Relaxed structures: NbMoS4

Sheets with different numbers of (100) layers were taken from layered NbMoS4, stacked as in the bulk. Indices refer to the conventional cell of the ordered crystal (C2/m). On the hexagonal axes of the simpler crystal in which Nb and Mo aren't told apart, (100) is of the type {0001}. Each sheet stands free in vacuum, and its atoms and in-plane lattice relaxed.

A sheet of NbMoS4 (C2/m), 1 layer, relaxed in PBE+D3(BJ) (VASP):
6
Lattice="5.623 0 0 0 3.2433 0 0 0 16.1399" pbc="T T F"
S 3.729 0 6.501
S 0.972 1.622 6.529
Mo 1.895 0 8.071
Nb 4.67 1.622 8.071
S 3.729 0 9.641
S 0.972 1.622 9.614

A sheet of NbMoS4 (C2/m), 2 layers, relaxed in PBE+D3(BJ) (VASP):
12
Lattice="5.6089 0 0 0 3.2371 0 0 0 22.0723" pbc="T T F"
S 3.719 0 6.482
S 0.971 1.619 6.513
Mo 1.89 0 8.062
Nb 4.659 1.619 8.059
S 3.721 0 9.624
S 0.971 1.619 9.6
S 4.722 1.619 12.448
S 1.863 0 12.472
Nb 3.784 0 14.013
Mo 0.944 1.619 14.01
S 1.863 0 15.559
S 4.724 1.619 15.59
